Relaxed structures: NaBi2TaO6

In NaBi2TaO6, one Ta atom in 4 was replaced by Zr, Mo or W. All runs used one cell of 40 atoms, in which the atoms and the lattice relaxed.

NaBi2TaO6 (R3), relaxed in HSE06:
{"group": "R3", "cell": {"a": 5.823, "c": 14.878}, "sites": [["Bi", "3a", 0, 0, 0.2203], ["Bi", "3a", 0, 0, 0.7141], ["Na", "3a", 0, 0, 0.9996], ["O", "9b", 0.0127, 0.7466, 0.6079], ["O", "9b", 0.0876, 0.3424, 0.1176], ["Ta", "3a", 0, 0, 0.5089]]}

NaBi2TaO6 (R3), relaxed in HSE03:
{"group": "R3", "cell": {"a": 5.825, "c": 14.885}, "sites": [["Bi", "3a", 0, 0, 0.2858], ["Bi", "3a", 0, 0, 0.7796], ["Na", "3a", 0, 0, 0.0004], ["O", "9b", 0.0094, 0.4202, 0.2158], ["O", "9b", 0.0796, 0.6789, 0.0588], ["Ta", "3a", 0, 0, 0.4911]]}

Zr substituting for Ta in NaBi2TaO6 (R3), 1 in 4, spin-polarized, relaxed in r2SCAN:
{"group": "R3", "cell": {"a": 11.658, "c": 14.783}, "sites": [["Bi", "3a", 0, 0, 0.279], ["Bi", "3a", 0, 0, 0.7843], ["Bi", "9b", 0.0031, 0.5201, 0.2825], ["Bi", "9b", 0.162, 0.8231, 0.1085], ["Na", "3a", 0, 0, 0.0039], ["Na", "9b", 0.1543, 0.3338, 0.3308], ["O", "9b", 0.0147, 0.6985, 0.7282], ["O", "9b", 0.0343, 0.8689, 0.8852], ["O", "9b", 0.0367, 0.1943, 0.7267], ["O", "9b", 0.0368, 0.3595, 0.8854], ["O", "9b", 0.1258, 0.6767, 0.8884], ["O", "9b", 0.1357, 0.0059, 0.3842], ["O", "9b", 0.1762, 0.1326, 0.5468], ["O", "9b", 0.1807, 0.4566, 0.7278], ["Ta", "9b", 0.0004, 0.4974, 0.4939], ["Zr", "3a", 0, 0, 0.4892]]}

Zr substituting for Ta in NaBi2TaO6 (R3), 1 in 4, spin-polarized, relaxed in PBEsol:
{"group": "R3", "cell": {"a": 11.611, "c": 14.791}, "sites": [["Bi", "3a", 0, 0, 0.2803], ["Bi", "3a", 0, 0, 0.7823], ["Bi", "9b", 0.0037, 0.5144, 0.2803], ["Bi", "9b", 0.1648, 0.8269, 0.1102], ["Na", "3a", 0, 0, 0.0034], ["Na", "9b", 0.1593, 0.3337, 0.3323], ["O", "9b", 0.0117, 0.6437, 0.3949], ["O", "9b", 0.0329, 0.358, 0.8838], ["O", "9b", 0.0346, 0.8679, 0.8833], ["O", "9b", 0.0346, 0.1944, 0.7255], ["O", "9b", 0.1319, 0.6777, 0.8883], ["O", "9b", 0.1355, 0.0032, 0.387], ["O", "9b", 0.1732, 0.4581, 0.7277], ["O", "9b", 0.1739, 0.1366, 0.5495], ["Ta", "9b", 0.1648, 0.334, 0.8256], ["Zr", "3a", 0, 0, 0.4909]]}

Zr substituting for Ta in NaBi2TaO6 (R3), 1 in 4, spin-polarized, relaxed in HSE06:
{"group": "R3", "cell": {"a": 11.662, "c": 14.986}, "sites": [["Bi", "3a", 0, 0, 0.2817], ["Bi", "3a", 0, 0, 0.7878], ["Bi", "9b", 0.0026, 0.5241, 0.2857], ["Bi", "9b", 0.1609, 0.8216, 0.1106], ["Na", "3a", 0, 0, 0.0057], ["Na", "9b", 0.1506, 0.3348, 0.3315], ["O", "9b", 0.011, 0.6941, 0.7269], ["O", "9b", 0.0299, 0.8642, 0.8848], ["O", "9b", 0.0387, 0.3574, 0.8847], ["O", "9b", 0.0399, 0.1914, 0.7286], ["O", "9b", 0.1235, 0.6755, 0.8852], ["O", "9b", 0.1364, 0.0089, 0.3834], ["O", "9b", 0.1757, 0.1312, 0.5442], ["O", "9b", 0.1819, 0.4537, 0.7277], ["Ta", "9b", 0.0015, 0.4985, 0.4932], ["Zr", "3a", 0, 0, 0.4871]]}

Zr substituting for Ta in NaBi2TaO6 (R3), 1 in 4, spin-polarized, relaxed in HSE03:
{"group": "R3", "cell": {"a": 11.665, "c": 14.996}, "sites": [["Bi", "3a", 0, 0, 0.2819], ["Bi", "3a", 0, 0, 0.7875], ["Bi", "9b", 0.0026, 0.5234, 0.2856], ["Bi", "9b", 0.1612, 0.8219, 0.1107], ["Na", "3a", 0, 0, 0.0056], ["Na", "9b", 0.1512, 0.3348, 0.3316], ["O", "9b", 0.0118, 0.6945, 0.7269], ["O", "9b", 0.0301, 0.8642, 0.8846], ["O", "9b", 0.0384, 0.3575, 0.8845], ["O", "9b", 0.0397, 0.1916, 0.7284], ["O", "9b", 0.1242, 0.6757, 0.8851], ["O", "9b", 0.1363, 0.0085, 0.3838], ["O", "9b", 0.1756, 0.1316, 0.5444], ["O", "9b", 0.1812, 0.4539, 0.7277], ["Ta", "9b", 0.0013, 0.4984, 0.4931], ["Zr", "3a", 0, 0, 0.4873]]}

Mo substituting for Ta in NaBi2TaO6 (R3), 1 in 4, spin-polarized, relaxed in r2SCAN:
40
Lattice="5.8527 -3.3698 4.8912 -0.0204 6.6992 4.8874 -5.8484 -3.3437 4.9034" pbc="T T T"
O 2.453 -0.072 3.242
O -1.222 -2.006 3.277
Bi -0.161 -0.05 4.219
Na 2.828 1.575 4.872
O -5.131 -1.26 5.644
O 4.304 -0.023 5.627
O 3.929 -3.658 5.746
O -2.048 -3.88 5.786
O 0.469 -1.368 5.845
O -1.656 0.184 5.765
O -2.172 3.756 5.797
O 0.765 1.257 5.888
O 1.401 5.016 5.853
Bi 2.989 -1.782 6.42
Bi -2.847 -1.602 6.506
Bi -0.029 3.357 6.615
Mo 0.071 0.011 7.286
O 4.577 -1.236 7.941
O -4.242 -0.467 8.012
O 5.362 1.644 7.967
O -1.245 -5.443 8.106
O 2.492 -3.385 8.061
O -1.327 -1.12 8.097
O -4.056 3.772 8.132
O 1.535 -0.358 8.205
O -0.645 1.615 8.182
O 1.786 3.739 8.221
Bi -0.061 -3.367 8.928
Bi -2.8 1.521 9.056
Bi 3.003 1.837 9.052
Na 2.856 -1.601 9.76
Na -5.692 3.342 9.768
Na -0.017 3.311 9.828
O 0.716 -2.046 10.565
O -2.251 0.167 10.709
O 1.518 1.857 10.667
Bi -0.094 -0.03 11.373
Ta -0.007 -3.378 12.001
Ta 2.893 1.618 12.147
Ta -2.971 1.7 12.153

Mo substituting for Ta in NaBi2TaO6 (R3), 1 in 4, spin-polarized, relaxed in PBEsol:
40
Lattice="5.806 -3.3455 4.8522 -0.0218 6.6881 4.8758 -5.829 -3.3336 4.8872" pbc="T T T"
O -1.218 2.1 3.126
O -1.224 -1.994 3.219
O 2.363 -0.055 3.23
Bi -0.057 -0.049 4.127
Na -5.737 -3.307 4.884
Na 2.833 1.649 4.875
O 3.785 -3.687 5.685
O -5.117 -1.261 5.713
O -1.554 0.077 5.746
O 4.262 0.051 5.656
O -2.097 -3.756 5.773
O 0.623 -1.375 5.753
O 0.764 1.28 5.823
O -2.179 3.706 5.76
O 1.359 5.053 5.806
Bi 2.91 -1.724 6.383
Bi -2.871 -1.642 6.505
Bi -0.038 3.36 6.543
Mo 0.03 0.022 7.195
O 2.393 -3.371 8
O 5.25 1.652 7.986
O -1.244 -5.335 8.085
O -1.257 -1.193 8.084
O -4.204 -0.36 8.081
O 1.539 -0.388 8.08
O -0.672 1.589 8.094
O -4.056 3.747 8.096
O 1.776 3.729 8.153
Bi -0.076 -3.276 8.916
Bi -2.896 1.601 8.996
Bi 2.945 1.758 8.954
Na 2.877 -1.651 9.722
Na -0.044 3.307 9.775
O 0.749 -2.003 10.581
O 1.417 1.76 10.594
O -2.26 0.278 10.669
Bi -0.072 0.001 11.335
Ta -0.038 -3.349 12.009
Ta 2.849 1.649 12.056
Ta -2.961 1.702 12.103

Mo substituting for Ta in NaBi2TaO6 (R3), 1 in 4, spin-polarized, relaxed in HSE06:
40
Lattice="5.8887 -3.4588 5.104 0.0107 6.7842 4.9992 -5.7578 -3.3949 4.9909" pbc="T T T"
O -1.179 -2.008 3.34
O 2.559 -0.124 3.366
Bi -0.252 -0.028 4.468
Na 2.889 1.406 5.078
Na 0.058 -3.423 5.159
O -4.926 -1.305 5.67
O 4.396 -0.221 5.79
O -1.833 0.28 5.836
O 4.052 -3.653 5.938
O -2.012 3.912 5.935
O 0.22 -1.359 6.118
O 0.755 1.19 6.081
O 1.398 5.026 6.182
Bi 3.093 -1.883 6.683
Bi -2.73 -1.523 6.678
Bi 0.027 3.459 6.91
Mo 0.166 0.03 7.539
O -4.167 -0.516 8.023
O 4.634 -1.312 8.11
O -4.005 3.865 8.191
O 2.582 -3.494 8.269
O -1.397 -0.827 8.327
O 1.596 -0.367 8.432
O -0.514 1.626 8.47
O 1.893 3.764 8.519
Bi 0.187 -3.586 9.213
Bi -2.512 1.242 9.33
Bi 3.084 2.022 9.368
Na -5.415 3.309 10.001
Na 2.903 -1.481 10.077
O 0.781 -2.185 10.787
O -1.906 2.606 10.935
O -2.134 -0.026 11.02
O 1.672 1.913 10.974
Bi -0.011 -0.085 11.745
Ta 0.115 -3.462 12.244
Ta -2.824 1.723 12.443
Ta 3.016 1.578 12.461
O -0.318 -1.806 13.12
O -1.111 1.124 13.264

W substituting for Ta in NaBi2TaO6 (R3), 1 in 4, spin-polarized, relaxed in r2SCAN (doubtful: the run may have ended in a false, metastable or unconverged electronic or spin state):
{"group": "R3", "cell": {"a": 11.627, "c": 14.608}, "sites": [["Bi", "3a", 0, 0, 0.2844], ["Bi", "3a", 0, 0, 0.774], ["Bi", "9b", 0.0018, 0.4989, 0.279], ["Bi", "9b", 0.002, 0.5004, 0.7766], ["Na", "3a", 0, 0, 0.9973], ["Na", "9b", 0.1642, 0.8304, 0.3328], ["O", "9b", 0.0035, 0.6294, 0.3901], ["O", "9b", 0.0148, 0.1367, 0.3971], ["O", "9b", 0.0317, 0.2086, 0.7247], ["O", "9b", 0.0439, 0.8729, 0.8823], ["O", "9b", 0.0452, 0.3751, 0.8859], ["O", "9b", 0.1277, 0.6696, 0.8838], ["O", "9b", 0.1578, 0.1248, 0.5556], ["O", "9b", 0.1715, 0.4696, 0.7257], ["Ta", "9b", 0.1667, 0.3344, 0.8242], ["W", "3a", 0, 0, 0.493]]}

W substituting for Ta in NaBi2TaO6 (R3), 1 in 4, spin-polarized, relaxed in PBEsol:
{"group": "R3", "cell": {"a": 11.6, "c": 14.609}, "sites": [["Bi", "3a", 0, 0, 0.2807], ["Bi", "3a", 0, 0, 0.7743], ["Bi", "9b", 0.0002, 0.499, 0.2779], ["Bi", "9b", 0.0016, 0.5003, 0.7767], ["Na", "3a", 0, 0, 0.9985], ["Na", "9b", 0.1653, 0.8315, 0.3336], ["O", "9b", 0.0023, 0.6307, 0.391], ["O", "9b", 0.0114, 0.1353, 0.3966], ["O", "9b", 0.0328, 0.2068, 0.7254], ["O", "9b", 0.0397, 0.8681, 0.8833], ["O", "9b", 0.042, 0.3701, 0.8863], ["O", "9b", 0.1313, 0.67, 0.8843], ["O", "9b", 0.1568, 0.1258, 0.5538], ["O", "9b", 0.171, 0.4689, 0.7261], ["Ta", "9b", 0.167, 0.334, 0.8241], ["W", "3a", 0, 0, 0.4909]]}
